Orthorhombic Co3Au3InSn from first principles

This crystal was built from Ni3Ag3InSn (Pmm2; itself made from Ag3Sn by substitution) by replacing Ag by Au, then replacing Ni by Co.

Method
The geometry is from PBEsol (VASP, 500 eV cutoff) under symmetry constraints. Single-point runs followed with SCAN (VASP). Values from the machine-learned potential MACE-MPA-0 follow a separate relaxation.

Computing times, on virtual CPUs of a shared Intel Xeon server
Method | k-points | One run
PBEsol (VASP) | 12×5×6 | 3.3 min on 6 CPUs
SCAN (VASP) | 12×5×6 | 20 min on 6 CPUs
MACE-MPA-0 | n/a | under 1 s on 1 CPU
One run is the wall time to compute the 8-atom cell from scratch, at fixed geometry with those k-points, plus any analysis of its bands, orbitals and charges, which differs between methods.

A machine-learned potential finds that this structure, once disturbed, distorts and gains at least 74 meV per atom. The density of states is a broadened average over interpolated bands, and can be 20% or more from the value at the Fermi level itself. Bulk Co3Au3InSn was computed with parallel spins. At its relaxed geometry under PBEsol, one antiparallel start ends about 245 meV per magnetic atom higher, and no other order was tried.

Structure
Orthorhombic, Pmm2 (No. 25), with a = 2.929 Å, b = 7.510 Å, c = 6.128 Å
Co 1d (1/2, 1/2, 0.423), 2g (0, 0.263, 0.378)
Au 1b (0, 1/2, 0.069), 2h (1/2, 0.298, 0.765)
In 1c (1/2, 0, 0.514)
Sn 1a (0, 0, 0.041)

Stability
At 0 K, MACE-MPA-0 finds a vibration that is very soft or unstable. In PBEsol it is unstable against its elements.

Properties
Formation energy (eV/atom): PBEsol gives 0.276, MACE-MPA-0 gives 0.261
Spin moment per atom (μB): PBEsol gives 0.59, SCAN gives 0.67
Volume per atom (Å³): PBEsol gives 16.85, MACE-MPA-0 gives 18.05
Density of states at E_F (states/eV per atom): PBEsol gives 0.81, SCAN gives 0.43

It has no band gap in PBEsol, and the states at the Fermi level are mainly Co d.